Na8CrO6 (P63cm)

The starting structure is that of Na8FeO6 (Cc), with Fe replaced by Cr.

Method
VASP relaxed the atoms and the lattice in PBE+U, with PBE PAW potentials (O, Na_pv, Cr_pv), a 520 eV cutoff, Gaussian smearing of 0.05 eV, U = 3.7 eV on Cr d and 4×4×2 k-points along the computed cell's own vectors. r2SCAN was run once at that geometry, with no U, from the same starting spins. Its potential for Cr has the 3p shell in the core. The spins are collinear and spin–orbit coupling is left out, so no moment has an orbital part. An atom's moment is the part within a sphere round it, so the atoms' moments needn't add up to the cell's. In a test, such moments on V to Ni lay typically 0.2 to 0.4 μB from measured ordered moments. In a test, a search of spin orders like the one below ended with antiparallel spins for three in four known antiferromagnets, and with parallel ones for seven in eight ferromagnets.

Computing times, on virtual CPUs of a shared server
Method | k-points | Work | Runs | Total CPU time
PBE+U (VASP) | 4×4×2 | 1 cell of 30 atoms, relaxed | 3 | 70 min
r2SCAN (VASP) | 4×4×2 | 1 cell of 30 atoms, fixed geometry | 1 | 69 min
A total includes any relaxation, mostly from another method's geometry, and further runs for band edges, spin states, other properties or references, whose cells and meshes can differ.

The PBE+U formation energy is against the pure elements, each relaxed by the same method but with no U on Cr. It includes the fitted corrections of Wang et al. (2021) that the Materials Project uses: −0.687 eV for each O and −1.999 eV for each Cr. In a test on known compounds, such values lay typically 0.05 eV per atom from measured enthalpies, and over 0.18 in one case of ten. It doesn't show whether the crystal is stable against other compounds.

Structure
The crystal is hexagonal, P63cm (No. 185), with a = 6.368 Å, c = 12.747 Å. These and the sites are of the conventional cell, and the computed one has 30 atoms.

Element | Site | Position | Spin moment in PBE+U (μB) | Spin moment in r2SCAN (μB)
O | 6c | 0, 0.7296, 0.0475 | −0.01 | 0.01
O | 4b | 1/3, 2/3, 0.2780 | 0.00 | 0.00
O | 2a | 0, 0, 0.3577 | 0.00 | 0.02
Na | 6c | 0, 0.7042, 0.2304 | 0.00 | 0.00
Na | 6c | 0, 0.3918, 0.3759 | 0.00 | 0.00
Na | 4b | 1/3, 2/3, 0.0879 | 0.00 | 0.00
Cr | 2a | 0, 0, 0.0035 | 1.98 | 1.86

Results
Property | Method and value
Net spin moment of the 30-atom cell | PBE+U gives 4.00 μB, r2SCAN gives 4.00 μB
Formation energy | PBE+U gives −1.710 eV/atom
Volume | PBE+U gives 14.92 Å³ per atom

In PBE+U the state given has parallel spins, and a gap at the computed k-points. Its spins started with sizes of 4 μB on Cr. The crystal was first relaxed from a start with parallel spins, and one other pattern of signs was then tried at that geometry. The first state is the one given. The other had antiparallel spins that cancel, and lay within 1 meV per atom of Cr of it, above or below. So small a difference leaves the true order open. The relaxation kept the symmetry of the atoms and their starting spins. Any distortions of under 0.02 Å were then averaged out. The crystal started in the space group Cc and ended in P63cm.